Relaxed structures: HfGeO4

A uniaxial stress strained HfGeO4 along [010]. Positive strain is tensile. Indices refer to the conventional cell of the ordered crystal (Cmmm). The atoms and the rest of the lattice relaxed, so that the only stress is the imposed one.

HfGeO4 (Cmmm), -0.75% uniaxial strain along [010], relaxed in PBE (VASP):
{"group": "Cmmm", "cell": {"a": 6.56, "b": 6.649, "c": 3.078}, "sites": [["Ge", "2c", 0, 0.5, 0.5], ["Hf", "2a", 0, 0, 0], ["O", "4h", 0.2083, 0, 0.5], ["O", "4i", 0, 0.3151, 0]]}

HfGeO4 (Cmmm), +0.75% uniaxial strain along [010], relaxed in PBE (VASP):
{"group": "Cmmm", "cell": {"a": 6.568, "b": 6.75, "c": 3.069}, "sites": [["Ge", "2c", 0, 0.5, 0.5], ["Hf", "2a", 0, 0, 0], ["O", "4h", 0.208, 0, 0.5], ["O", "4i", 0, 0.3151, 0]]}

HfGeO4 (Cmmm), +1.5% uniaxial strain along [010], relaxed in PBE (VASP):
{"group": "Cmmm", "cell": {"a": 6.572, "b": 6.8, "c": 3.064}, "sites": [["Ge", "2c", 0, 0.5, 0.5], ["Hf", "2a", 0, 0, 0], ["O", "4h", 0.2078, 0, 0.5], ["O", "4i", 0, 0.3152, 0]]}

HfGeO4 (Cmmm), +1.5% uniaxial strain along [010], other dimensions held, relaxed in PBE (VASP):
{"group": "Cmmm", "cell": {"a": 6.564, "b": 6.8, "c": 3.074}, "sites": [["Ge", "2c", 0, 0.5, 0.5], ["Hf", "2a", 0, 0, 0], ["O", "4h", 0.2077, 0, 0.5], ["O", "4i", 0, 0.3151, 0]]}
